Relaxed structures: MgZn2S3

In MgZn2S3, every Mg atom was replaced by Be or Hg. Each began in the structure of MgZn2S3, and the atoms and the lattice relaxed within its symmetry.

MgZn2S3 (R3m), relaxed in r2SCAN (VASP):
{"group": "R3m", "cell": {"a": 3.869, "c": 28.529}, "sites": [["Mg", "3a", 0, 0, 0.7779], ["S", "3a", 0, 0, 0.475], ["S", "3a", 0, 0, 0.692], ["S", "3a", 0, 0, 0.9165], ["Zn", "3a", 0, 0, 0.5568], ["Zn", "3a", 0, 0, 0.9985]]}

MgZn2S3 (R3m), relaxed in MS0 (VASP):
{"group": "R3m", "cell": {"a": 3.883, "c": 28.517}, "sites": [["Mg", "3a", 0, 0, 0.222], ["S", "3a", 0, 0, 0.0835], ["S", "3a", 0, 0, 0.3079], ["S", "3a", 0, 0, 0.5256], ["Zn", "3a", 0, 0, 0.001], ["Zn", "3a", 0, 0, 0.4433]]}

MgZn2S3 (R3m), relaxed in LDA (SIESTA):
{"group": "R3m", "cell": {"a": 3.839, "c": 28.382}, "sites": [["Mg", "3a", 0, 0, 0.2223], ["S", "3a", 0, 0, 0.0835], ["S", "3a", 0, 0, 0.3084], ["S", "3a", 0, 0, 0.5244], ["Zn", "3a", 0, 0, 0.0019], ["Zn", "3a", 0, 0, 0.4428]]}

BeZn2S3 (R3m), relaxed in PBEsol (VASP):
{"group": "R3m", "cell": {"a": 3.666, "c": 27.128}, "sites": [["Be", "3a", 0, 0, 0.2226], ["S", "3a", 0, 0, 0.0825], ["S", "3a", 0, 0, 0.2993], ["S", "3a", 0, 0, 0.5333], ["Zn", "3a", 0, 0, 0.448], ["Zn", "3a", 0, 0, 0.9977]]}

HgZn2S3 (R3m), relaxed in PBEsol (VASP):
{"group": "R3m", "cell": {"a": 3.888, "c": 29.126}, "sites": [["Hg", "3a", 0, 0, 0.7747], ["S", "3a", 0, 0, 0.4797], ["S", "3a", 0, 0, 0.6888], ["S", "3a", 0, 0, 0.9173], ["Zn", "3a", 0, 0, 0.559], ["Zn", "3a", 0, 0, 0.9971]]}

HgZn2S3 (R3m), relaxed in MS0 (VASP):
{"group": "R3m", "cell": {"a": 3.924, "c": 29.348}, "sites": [["Hg", "3a", 0, 0, 0.775], ["S", "3a", 0, 0, 0.4792], ["S", "3a", 0, 0, 0.6894], ["S", "3a", 0, 0, 0.9175], ["Zn", "3a", 0, 0, 0.5581], ["Zn", "3a", 0, 0, 0.9975]]}

HgZn2S3 (R3m), relaxed in LDA (SIESTA):
{"group": "R3m", "cell": {"a": 3.873, "c": 29.012}, "sites": [["Hg", "3a", 0, 0, 0.2252], ["S", "3a", 0, 0, 0.0827], ["S", "3a", 0, 0, 0.3112], ["S", "3a", 0, 0, 0.5204], ["Zn", "3a", 0, 0, 0.0029], ["Zn", "3a", 0, 0, 0.4409]]}
